In2AlGaS4 (P1)

In2AlGaS4 was derived from InAlSe2 (P-1) by replacing 50% of the Al by Ga in an ordered pattern, then replacing Se by S.

Method
We optimised the atoms and lattice with plane-wave PBEsol in our DFT code. For comparison we relaxed it with the hybrid HSE06 (our DFT code) and the machine-learned potential PET-OMat-S.

Computing times, on virtual CPUs of a shared AMD EPYC server
Method | k-points | One run
PBEsol (our DFT code) | 6×6×5 | 93 s on 1 CPU
r2SCAN (our DFT code) | 6×6×5 | 75 s on 1 CPU
HSE06 (our DFT code) | 3×3×3 | 85 s on 1 CPU
PET-OMat-S | n/a | under 1 s on 1 CPU
One run is the wall time to compute the 8-atom cell from scratch, at fixed geometry with those k-points, plus any analysis of its bands, orbitals and charges, which differs between methods. Semilocal runs correct the energies, forces and stresses of HSE06 (our DFT code) for a coarse k-mesh, and a single run's time leaves them out.

The relaxed crystal lies within 0.1 Å of the higher symmetry Cm. In a test of crystals so near a higher symmetry, about one in twenty had stopped over 1 meV per atom short of its minimum. The formation energy's elemental references include the S8 molecule. The HSE06 k-mesh is coarse, which can put its gap about 0.1 eV off.

Structure
data_In2AlGaS4
_symmetry_space_group_name_H-M 'P1'
_symmetry_Int_Tables_number 1
_cell_length_a 5.918
_cell_length_b 6.039
_cell_length_c 6.763
_cell_angle_alpha 103.54
_cell_angle_beta 102.8
_cell_angle_gamma 118.92
loop_
_atom_site_label
_atom_site_fract_x
_atom_site_fract_y
_atom_site_fract_z
Ga1 0.2566 0.5236 0
Al1 0.7428 0.4796 0
S1 0.1406 0.6449 0.2886
S2 0.8521 0.3567 0.7114
S3 0.3234 0.1744 0.9998
S4 0.6807 0.8272 0.0002
In1 0.2014 0.1934 0.3959
In2 0.8025 0.8002 0.6041

Al has 4 S at 2.26 to 2.30 Å; Ga has 4 S at 2.28 to 2.33 Å.

Properties
Property | PBEsol | HSE06 | PET-OMat-S
Band gap (eV) | 0.40 | 1.41 | n/a
Formation energy (eV/atom) | −0.672 | −0.766 | −0.688
Volume per atom (Å³) | 23.63 | 26.38 | 26.81
Bulk modulus (GPa) | 23 | n/a | 13
Harmonic-mean electron mass (m_e) | 0.230 | 0.387 | n/a
Harmonic-mean hole mass (m_e) | 0.30 | 0.40 | n/a

In PBEsol the gap is indirect; the valence edge is mainly In s and S p; the conduction edge is mainly In p. BEEF-vdW in the program VASP disagrees on the harmonic-mean electron mass, giving 0.497 m_e.

Stability
At 0 K, PBEsol finds a vibration that is very soft or unstable.